Relaxed structures: LiTaO3

In LiTaO3, one Ta atom in 8 was replaced by As or Rh. All runs used one cell of 40 atoms, in which the atoms and the lattice relaxed.

As substituting for Ta in LiTaO3 (R3c), 1 in 8, relaxed in r2SCAN (VASP):
{"group": "R3", "cell": {"a": 10.206, "c": 13.665}, "sites": [["As", "3a", 0, 0, 0.2178], ["Li", "3a", 0, 0, 0.0079], ["Li", "3a", 0, 0, 0.5038], ["Li", "9b", 0.0076, 0.5052, 0.9981], ["Li", "9b", 0.1684, 0.8277, 0.8376], ["O", "9b", 0.0015, 0.3138, 0.959], ["O", "9b", 0.0043, 0.1883, 0.4567], ["O", "9b", 0.0088, 0.8165, 0.9539], ["O", "9b", 0.009, 0.6918, 0.4511], ["O", "9b", 0.014, 0.8534, 0.6212], ["O", "9b", 0.0235, 0.1569, 0.1274], ["O", "9b", 0.1644, 0.139, 0.284], ["O", "9b", 0.1709, 0.0182, 0.79], ["Ta", "3a", 0, 0, 0.7199], ["Ta", "9b", 0.0003, 0.5008, 0.2182], ["Ta", "9b", 0.1659, 0.3334, 0.0519]]}

As substituting for Ta in LiTaO3 (R3c), 1 in 8, relaxed in PBEsol (VASP):
{"group": "R3", "cell": {"a": 10.226, "c": 13.635}, "sites": [["As", "3a", 0, 0, 0.2173], ["Li", "3a", 0, 0, 0.006], ["Li", "3a", 0, 0, 0.5023], ["Li", "9b", 0.0061, 0.5042, 0.9974], ["Li", "9b", 0.1681, 0.8275, 0.8358], ["O", "9b", 0.0011, 0.3128, 0.9597], ["O", "9b", 0.0041, 0.1891, 0.4574], ["O", "9b", 0.0087, 0.8157, 0.9543], ["O", "9b", 0.009, 0.6925, 0.4517], ["O", "9b", 0.0152, 0.8544, 0.6219], ["O", "9b", 0.0243, 0.1577, 0.1277], ["O", "9b", 0.1653, 0.1392, 0.2852], ["O", "9b", 0.1709, 0.0192, 0.7905], ["Ta", "3a", 0, 0, 0.7193], ["Ta", "9b", 0.0002, 0.5008, 0.2178], ["Ta", "9b", 0.1663, 0.3338, 0.0512]]}

Rh substituting for Ta in LiTaO3 (R3c), 1 in 8, spin-polarized, relaxed in r2SCAN (VASP):
{"group": "R3", "cell": {"a": 10.245, "c": 13.761}, "sites": [["Li", "3a", 0, 0, 0.0079], ["Li", "3a", 0, 0, 0.5013], ["Li", "9b", 0.0006, 0.4985, 0], ["Li", "9b", 0.1684, 0.3379, 0.8381], ["O", "9b", 0.0047, 0.3147, 0.9556], ["O", "9b", 0.0056, 0.6885, 0.4546], ["O", "9b", 0.0063, 0.1894, 0.455], ["O", "9b", 0.0069, 0.816, 0.9549], ["O", "9b", 0.0167, 0.8556, 0.6213], ["O", "9b", 0.0186, 0.1618, 0.1236], ["O", "9b", 0.1678, 0.1472, 0.2893], ["O", "9b", 0.172, 0.0216, 0.7884], ["Rh", "3a", 0, 0, 0.2149], ["Ta", "3a", 0, 0, 0.7191], ["Ta", "9b", 0.166, 0.8324, 0.5518], ["Ta", "9b", 0.1672, 0.3345, 0.0521]]}

Rh substituting for Ta in LiTaO3 (R3c), 1 in 8, spin-polarized, relaxed in PBEsol (VASP):
{"group": "R3", "cell": {"a": 10.259, "c": 13.712}, "sites": [["Li", "3a", 0, 0, 0.0059], ["Li", "3a", 0, 0, 0.5007], ["Li", "9b", 0.0018, 0.4996, 0.9995], ["Li", "9b", 0.1686, 0.3375, 0.8349], ["O", "9b", 0.0038, 0.3135, 0.9569], ["O", "9b", 0.006, 0.6895, 0.4549], ["O", "9b", 0.0062, 0.1902, 0.4558], ["O", "9b", 0.0067, 0.8152, 0.9554], ["O", "9b", 0.0172, 0.8561, 0.6221], ["O", "9b", 0.0209, 0.1621, 0.1247], ["O", "9b", 0.1677, 0.145, 0.29], ["O", "9b", 0.1718, 0.0222, 0.7893], ["Rh", "3a", 0, 0, 0.2139], ["Ta", "3a", 0, 0, 0.7188], ["Ta", "9b", 0, 0.5009, 0.218], ["Ta", "9b", 0.1674, 0.8322, 0.0509]]}
